Relaxed structures: W2MoO9

In W2MoO9, every W atom was replaced by Cr, Se or Te. Each began in the structure of W2MoO9, and the atoms and the lattice relaxed within its symmetry.

Cr2MoO9 (P-3m1), held on the lattice of W2MoO9, spin-polarized, relaxed in PBE (VASP):
{"group": "P-3m1", "cell": {"a": 5.416, "c": 6.631}, "sites": [["Cr", "2d", "1/3", "2/3", 0.6603], ["Mo", "1a", 0, 0, 0], ["O", "3f", 0, 0.5, 0.5], ["O", "6i", 0.1697, 0.3394, 0.8277]]}
